Relaxed structures: La2InGaO6

In La2InGaO6, every In atom was replaced by Al, Fe or Co. Each began in the structure of La2InGaO6, and the atoms and the lattice relaxed within its symmetry.

La2InGaO6 (R-3), relaxed in HSE06 (our DFT code):
{"group": "R-3", "cell": {"a": 5.719, "c": 13.617}, "sites": [["Ga", "3b", 0, 0, 0.5], ["In", "3a", 0, 0, 0], ["La", "6c", 0, 0, 0.2549], ["O", "18f", 0.0181, 0.4225, 0.2493]]}

La2InGaO6 (R-3), relaxed in PBE0 (our DFT code):
{"group": "R-3", "cell": {"a": 5.719, "c": 13.615}, "sites": [["Ga", "3b", 0, 0, 0.5], ["In", "3a", 0, 0, 0], ["La", "6c", 0, 0, 0.2547], ["O", "18f", 0.018, 0.4227, 0.2492]]}

La2AlGaO6 (R-3), relaxed in r2SCAN-L (VASP):
{"group": "R-3", "cell": {"a": 5.456, "c": 13.231}, "sites": [["Al", "3a", 0, 0, 0], ["Ga", "3b", 0, 0, 0.5], ["La", "6c", 0, 0, 0.2498], ["O", "18f", 0.0073, 0.5534, 0.7486]]}

La2GaFeO6 (R-3), spin-polarized, not the ground state, relaxed in HSE06 (our DFT code):
{"group": "R-3", "cell": {"a": 5.559, "c": 13.373}, "sites": [["Fe", "3a", 0, 0, 0], ["Ga", "3b", 0, 0, 0.5], ["La", "6c", 0, 0, 0.2505], ["O", "18f", 0.003, 0.433, 0.2497]]}

La2GaFeO6 (R-3), spin-polarized, not the ground state, relaxed in PBEsol (our DFT code):
{"group": "R-3", "cell": {"a": 5.554, "c": 13.3}, "sites": [["Fe", "3a", 0, 0, 0], ["Ga", "3b", 0, 0, 0.5], ["La", "6c", 0, 0, 0.2505], ["O", "18f", 0.0028, 0.4314, 0.2498]]}

La2GaFeO6 (R-3), spin-polarized, not the ground state, relaxed in PBE0 (our DFT code):
{"group": "R-3", "cell": {"a": 5.559, "c": 13.372}, "sites": [["Fe", "3a", 0, 0, 0], ["Ga", "3b", 0, 0, 0.5], ["La", "6c", 0, 0, 0.2505], ["O", "18f", 0.0029, 0.4333, 0.2497]]}

La2GaCoO6 (R-3), relaxed in HSE06 (our DFT code):
{"group": "R-3", "cell": {"a": 5.452, "c": 13.123}, "sites": [["Co", "3a", 0, 0, 0], ["Ga", "3b", 0, 0, 0.5], ["La", "6c", 0, 0, 0.2494], ["O", "18f", 0.0051, 0.5579, 0.7491]]}

La2GaCoO6 (R-3), relaxed in PBEsol (our DFT code):
{"group": "R-3", "cell": {"a": 5.45, "c": 13.032}, "sites": [["Co", "3a", 0, 0, 0], ["Ga", "3b", 0, 0, 0.5], ["La", "6c", 0, 0, 0.249], ["O", "18f", 0.0055, 0.5597, 0.7492]]}

La2GaCoO6 (R-3), relaxed in r2SCAN (our DFT code):
{"group": "R-3", "cell": {"a": 5.465, "c": 13.16}, "sites": [["Co", "3a", 0, 0, 0], ["Ga", "3b", 0, 0, 0.5], ["La", "6c", 0, 0, 0.2494], ["O", "18f", 0.0043, 0.5553, 0.7493]]}

La2GaCoO6 (R-3), held on the lattice of La2InGaO6, spin-polarized, relaxed in HSE06 (our DFT code):
{"group": "R-3", "cell": {"a": 5.72, "c": 13.616}, "sites": [["Co", "3a", 0, 0, 0], ["Ga", "3b", 0, 0, 0.5], ["La", "6c", 0, 0, 0.2518], ["O", "18f", 0.0042, 0.428, 0.251]]}

La2GaCoO6 (R-3), held on the lattice of La2InGaO6, spin-polarized, relaxed in PBEsol (our DFT code):
{"group": "R-3", "cell": {"a": 5.721, "c": 13.541}, "sites": [["Co", "3a", 0, 0, 0], ["Ga", "3b", 0, 0, 0.5], ["La", "6c", 0, 0, 0.25], ["O", "18f", 0.0023, 0.4257, 0.2502]]}

La2GaCoO6 (R-3), held on the lattice of La2InGaO6, spin-polarized, relaxed in r2SCAN (our DFT code):
{"group": "R-3", "cell": {"a": 5.726, "c": 13.641}, "sites": [["Co", "3a", 0, 0, 0], ["Ga", "3b", 0, 0, 0.5], ["La", "6c", 0, 0, 0.251], ["O", "18f", 0.0048, 0.43, 0.2506]]}
